Crystal record: NaAgBi2O6 (R3)

NaAgBi2O6 was derived from LiBiO3 (R-3; itself made from NaBiO3 by substitution) by replacing Li by Ag, then replacing 50% of the Ag by Na in an ordered pattern.

PBEsol: plane-wave DFT (VASP), gave the structure
SevenNet-l3i5: machine-learned potential, relaxed for itself

Computing times, on virtual CPUs of a shared server
Method | k-points | One run
PBEsol (VASP) | 6×6×6 | 4.1 min on 1 CPU
r2SCAN (VASP) | 6×6×6 | 5 min on 2 CPUs
SevenNet-l3i5 | n/a | under 1 s on 1 CPU
One run is the wall time to compute the 10-atom cell from scratch, at fixed geometry with those k-points, plus any analysis of its bands, orbitals and charges, which differs between methods.

data_NaAgBi2O6
_symmetry_space_group_name_H-M 'R3'
_symmetry_Int_Tables_number 146
_cell_length_a 5.656
_cell_length_b 5.656
_cell_length_c 15.628
_cell_angle_alpha 90
_cell_angle_beta 90
_cell_angle_gamma 120
loop_
_atom_site_label
_atom_site_fract_x
_atom_site_fract_y
_atom_site_fract_z
Na1 0 0 0.136
Ag1 0 0 0.8616
O1 0.6274 0.0216 0.0772
O2 0.0254 0.3153 0.257
Bi1 0 0 0.3449
Bi2 0 0 0.6549

Na has 6 O at 2.36 to 2.55 Å; Ag has 6 O at 2.30 to 2.48 Å; Bi has 6 O at 2.12 to 2.20 Å.

Property | PBEsol | SevenNet-l3i5
Formation energy (eV/atom) | −0.942 | −0.880
Volume per atom (Å³) | 14.43 | 15.18
Bulk modulus (GPa) | n/a | 60
Shear modulus (GPa) | n/a | 16
Debye temperature from elasticity (K) | n/a | 202

It has no band gap in PBEsol.

At 0 K, local-orbital PW91 in the program SIESTA finds no imaginary vibration at the zone centre.